Crystal record: Rb3AgF4 (Immm)

Rb3AgF4 was modelled from Cs3AgF4 (Immm) by replacing Cs by Rb.

Our DFT code relaxed the cell in r2SCAN, with our DFT code's soft PAW datasets, plane waves to 500 eV, Gaussian smearing of 0.02 eV. That geometry also served for the hybrid HSE06 (VASP). A copy was also relaxed with PBEsol (our DFT code) and the machine-learned potential PET-MAD-S 1.6.

Computing times, on virtual CPUs of a shared AMD EPYC server
Method | k-points | One run
r2SCAN (our DFT code) | 6×6×6 | 57 s on 1 CPU
PBEsol (our DFT code) | 6×6×6 | 35 s on 1 CPU
TPSS (VASP) | 6×6×6 | not given
PBEsol0 (our DFT code) | 3×3×3 | 58 s on 1 CPU
HSE06 (VASP) | 3×3×3 | not given
PET-MAD-S 1.6 | n/a | under 1 s on 1 CPU
One run is the wall time to compute the 8-atom cell from scratch, at fixed geometry with those k-points, plus any analysis of its bands, orbitals and charges, which differs between methods.

The crystal is orthorhombic (Immm). Its primitive cell in POSCAR format:
Rb3AgF4
1.0
-3.7121 0 0
0 6.6505 0
1.8561 -3.3252 -6.6938
F Ag Rb
4 1 3
Direct
0.6211 0.8688 0.2422
0.3789 0.1312 0.7578
0.6211 0.3733 0.2422
0.3789 0.6267 0.7578
0.5 0.5 0
0 0 0
0.2172 0.7172 0.4344
0.7828 0.2828 0.5656

Ag has 4 F at 2.31 Å.

At 0 K, r2SCAN finds no imaginary vibration at the zone centre, though PBEsol finds almost no stiffness against one strain.

Property | Method and value
Band gap (eV) | r2SCAN gives 2.61, HSE06 gives 3.97, PBEsol gives 2.04
Formation energy (eV/atom) | r2SCAN gives −2.421, PBEsol gives −2.194, PET-MAD-S 1.6 gives −2.435
Volume per atom (Å³) | r2SCAN gives 20.66, PBEsol gives 20.46, PET-MAD-S 1.6 gives 20.65
Mean static permittivity | r2SCAN gives 6.4, PBEsol gives 7.5
Bulk modulus (GPa) | PET-MAD-S 1.6 gives 31
Harmonic-mean electron mass (m_e) | r2SCAN gives 0.693, PBEsol gives 0.654
Mean electronic permittivity | r2SCAN gives 2.30, PBEsol gives 2.45

In r2SCAN the gap is nearly direct; the valence edge is mainly Ag d and F p. LDA in the program VASP disagrees on the volume per atom, giving 18.74 Å³.